Crystal record: W2IrCo2B5 (Imm2)

The starting structure is that of W2Ir3B5 (Imm2), with the Ir on one of its sites replaced by Co.

VASP relaxed the atoms and the lattice in PBE, with PBE PAW potentials (B, Co, W_sv, Ir), a 520 eV cutoff, Gaussian smearing of 0.1 eV and 9×9×9 k-points along the computed cell's own vectors. The spins are collinear and spin–orbit coupling is left out, so no moment has an orbital part. An atom's moment is the part within a sphere round it, so the atoms' moments needn't add up to the cell's. In a test, such moments on V to Ni lay typically 0.2 to 0.4 μB from measured ordered moments. In a test, a search of spin orders like the one below ended with antiparallel spins for three in four known antiferromagnets, and with parallel ones for seven in eight ferromagnets.

Computing times, on virtual CPUs of a shared server
Method | k-points | Work | Runs | Total CPU time
PBE (VASP) | 9×9×9 | 1 cell of 10 atoms, relaxed | 7 | 4.3 h
A total includes any relaxation, mostly from another method's geometry, and further runs for band edges, spin states, other properties or references, whose cells and meshes can differ.

The PBE formation energy is against the pure elements, each relaxed by the same method, and has no fitted corrections. In a test on known compounds, such values lay typically 0.05 eV per atom from measured enthalpies, and over 0.18 in one case of ten. It doesn't show whether the crystal is stable against other compounds.

The crystal is orthorhombic, Imm2 (No. 44), with a = 2.877 Å, b = 15.306 Å, c = 4.570 Å. These and the sites are of the conventional cell, and the computed one has 10 atoms.

Element | Site | Position | Spin moment in PBE (μB)
B | 4d | 0, 0.2819, 0.3044 | 0.00
B | 4d | 0, 0.2807, 0.6955 | 0.00
B | 2a | 0, 0, 0.1447 | −0.03
Co | 4d | 0, 0.4087, 0.5032 | 0.51
W | 4d | 0, 0.1487, 0.4984 | 0.02
Ir | 2b | 0, 1/2, 0.0057 | 0.02

Net spin moment of the 10-atom cell: PBE gives 1.03 μB
Formation energy: PBE gives −0.241 eV/atom
Volume: PBE gives 10.06 Å³ per atom

In PBE the state given has parallel spins, and no gap or one of under 0.1 eV. Its spins started with sizes of 2.5 μB on Co. The crystal was first relaxed from a start with parallel spins, and two other patterns of signs were then tried at that geometry. The first state is the one given. The nearest other had antiparallel spins that cancel, and lay 11 meV per atom of Co above it. An order that wasn't tried may lie lower. The relaxation kept the symmetry of the atoms and their starting spins. Any distortions of under 0.02 Å were then averaged out.